Relaxed structures: SiO2

In SiO2, one Si atom in 16 was replaced by Cd or Pb. All runs used one cell of 48 atoms, in which the atoms and the lattice relaxed.

SiO2 (P42/mnm), relaxed in HSEsol (VASP):
{"group": "P4_2/mnm", "cell": {"a": 4.153, "c": 2.658}, "sites": [["O", "4f", 0.1944, 0.8056, 0.5], ["Si", "2a", 0, 0, 0]]}

Cd substituting for Si in SiO2 (P42/mnm), 1 in 16, relaxed in r2SCAN (our DFT code):
{"group": "Fmmm", "cell": {"a": 10.805, "b": 11.925, "c": 12.084}, "sites": [["Cd", "4a", 0, 0, 0], ["O", "8i", 0, 0, 0.1728], ["O", "8i", 0, 0, 0.3554], ["O", "16j", 0.25, 0.25, 0.0976], ["O", "16m", 0, 0.2466, 0.0956], ["O", "16n", 0.25, 0, 0.1542], ["O", "16o", 0.1231, 0.0974, 0.5], ["O", "16o", 0.146, 0.1048, 0], ["O", "32p", 0.1254, 0.1543, 0.2525], ["Si", "4b", 0, 0, 0.5], ["Si", "8c", 0, 0.25, 0.25], ["Si", "8f", 0.25, 0.25, 0.25], ["Si", "8g", 0.245, 0, 0.5], ["Si", "16n", 0.1248, 0, 0.2557], ["Si", "16o", 0.1257, 0.2485, 0.5]]}

Cd substituting for Si in SiO2 (P42/mnm), 1 in 16, relaxed in PBEsol (our DFT code):
{"group": "Fmmm", "cell": {"a": 10.844, "b": 11.95, "c": 12.106}, "sites": [["Cd", "4a", 0, 0, 0], ["O", "8i", 0, 0, 0.1724], ["O", "8i", 0, 0, 0.3552], ["O", "16j", 0.25, 0.25, 0.0978], ["O", "16m", 0, 0.2466, 0.0957], ["O", "16n", 0.2498, 0, 0.1542], ["O", "16o", 0.1231, 0.0974, 0.5], ["O", "16o", 0.1461, 0.105, 0], ["O", "32p", 0.1254, 0.1542, 0.2526], ["Si", "4b", 0, 0, 0.5], ["Si", "8c", 0, 0.25, 0.25], ["Si", "8f", 0.25, 0.25, 0.25], ["Si", "8g", 0.2452, 0, 0.5], ["Si", "16n", 0.1248, 0, 0.2557], ["Si", "16o", 0.1258, 0.2487, 0.5]]}

Cd substituting for Si in SiO2 (P42/mnm), 1 in 16, relaxed in vdW-DF2 (VASP):
{"group": "Fmmm", "cell": {"a": 11.064, "b": 12.203, "c": 12.39}, "sites": [["Cd", "4a", 0, 0, 0], ["O", "8i", 0, 0, 0.1745], ["O", "8i", 0, 0, 0.3556], ["O", "16j", 0.25, 0.25, 0.0972], ["O", "16m", 0, 0.2461, 0.0946], ["O", "16n", 0.2496, 0, 0.3446], ["O", "16o", 0.1228, 0.0967, 0.5], ["O", "16o", 0.1484, 0.1049, 0], ["O", "32p", 0.1253, 0.1551, 0.2526], ["Si", "4b", 0, 0, 0.5], ["Si", "8c", 0, 0.25, 0.25], ["Si", "8f", 0.25, 0.25, 0.25], ["Si", "8g", 0.2447, 0, 0.5], ["Si", "16n", 0.1246, 0, 0.2561], ["Si", "16o", 0.1259, 0.2495, 0.5]]}

Pb substituting for Si in SiO2 (P42/mnm), 1 in 16, relaxed in r2SCAN (our DFT code):
{"group": "Fmmm", "cell": {"a": 10.872, "b": 11.928, "c": 12.055}, "sites": [["O", "8i", 0, 0, 0.1712], ["O", "8i", 0, 0, 0.3538], ["O", "16j", 0.25, 0.25, 0.0984], ["O", "16m", 0, 0.2451, 0.0953], ["O", "16n", 0.2499, 0, 0.154], ["O", "16o", 0.1221, 0.0972, 0.5], ["O", "16o", 0.1472, 0.1044, 0], ["O", "32p", 0.1248, 0.1537, 0.2526], ["Pb", "4a", 0, 0, 0], ["Si", "4b", 0, 0, 0.5], ["Si", "8c", 0, 0.25, 0.25], ["Si", "8f", 0.25, 0.25, 0.25], ["Si", "8g", 0.242, 0, 0.5], ["Si", "16n", 0.1259, 0, 0.257], ["Si", "16o", 0.1273, 0.2486, 0.5]]}

Pb substituting for Si in SiO2 (P42/mnm), 1 in 16, relaxed in PBEsol (our DFT code):
{"group": "Fmmm", "cell": {"a": 10.907, "b": 11.958, "c": 12.08}, "sites": [["O", "8i", 0, 0, 0.1713], ["O", "8i", 0, 0, 0.3538], ["O", "16j", 0.25, 0.25, 0.0983], ["O", "16m", 0, 0.2451, 0.0953], ["O", "16n", 0.2497, 0, 0.154], ["O", "16o", 0.1221, 0.0972, 0.5], ["O", "16o", 0.1473, 0.1045, 0], ["O", "32p", 0.1248, 0.1537, 0.2527], ["Pb", "4a", 0, 0, 0], ["Si", "4b", 0, 0, 0.5], ["Si", "8c", 0, 0.25, 0.25], ["Si", "8f", 0.25, 0.25, 0.25], ["Si", "8g", 0.2421, 0, 0.5], ["Si", "16n", 0.126, 0, 0.257], ["Si", "16o", 0.1272, 0.2485, 0.5]]}

Pb substituting for Si in SiO2 (P42/mnm), 1 in 16, relaxed in vdW-DF2 (VASP):
{"group": "Fmmm", "cell": {"a": 11.111, "b": 12.217, "c": 12.36}, "sites": [["O", "8i", 0, 0, 0.1728], ["O", "8i", 0, 0, 0.3539], ["O", "16j", 0.25, 0.25, 0.0974], ["O", "16m", 0, 0.2451, 0.0943], ["O", "16n", 0.2496, 0, 0.345], ["O", "16o", 0.1222, 0.0963, 0.5], ["O", "16o", 0.1479, 0.1038, 0], ["O", "32p", 0.1248, 0.1546, 0.2526], ["Pb", "4a", 0, 0, 0], ["Si", "4b", 0, 0, 0.5], ["Si", "8c", 0, 0.25, 0.25], ["Si", "8f", 0.25, 0.25, 0.25], ["Si", "8g", 0.2417, 0, 0.5], ["Si", "16n", 0.1258, 0, 0.2575], ["Si", "16o", 0.1273, 0.2486, 0.5]]}

Pb substituting for Si in SiO2 (P42/mnm), 1 in 16, relaxed in HSE06 (our DFT code):
{"group": "Fmmm", "cell": {"a": 10.837, "b": 11.914, "c": 12.038}, "sites": [["O", "8i", 0, 0, 0.171], ["O", "8i", 0, 0, 0.3536], ["O", "16j", 0.25, 0.25, 0.0982], ["O", "16m", 0, 0.2452, 0.0952], ["O", "16n", 0.2498, 0, 0.1541], ["O", "16o", 0.1222, 0.0971, 0.5], ["O", "16o", 0.1469, 0.1042, 0], ["O", "32p", 0.1248, 0.1538, 0.2526], ["Pb", "4a", 0, 0, 0], ["Si", "4b", 0, 0, 0.5], ["Si", "8c", 0, 0.25, 0.25], ["Si", "8f", 0.25, 0.25, 0.25], ["Si", "8g", 0.242, 0, 0.5], ["Si", "16n", 0.1259, 0, 0.257], ["Si", "16o", 0.1273, 0.2486, 0.5]]}

Pb substituting for Si in SiO2 (P42/mnm), 1 in 16, relaxed in HSEsol (VASP):
{"group": "Fmmm", "cell": {"a": 10.82, "b": 11.837, "c": 11.957}, "sites": [["O", "8i", 0, 0, 0.1707], ["O", "8i", 0, 0, 0.3538], ["O", "16j", 0.25, 0.25, 0.0986], ["O", "16m", 0, 0.2452, 0.0956], ["O", "16n", 0.2497, 0, 0.1537], ["O", "16o", 0.1222, 0.0974, 0.5], ["O", "16o", 0.1467, 0.1045, 0], ["O", "32p", 0.1248, 0.1534, 0.2526], ["Pb", "4a", 0, 0, 0], ["Si", "4b", 0, 0, 0.5], ["Si", "8c", 0, 0.25, 0.25], ["Si", "8f", 0.25, 0.25, 0.25], ["Si", "8g", 0.2423, 0, 0.5], ["Si", "16n", 0.126, 0, 0.2568], ["Si", "16o", 0.1273, 0.2485, 0.5]]}
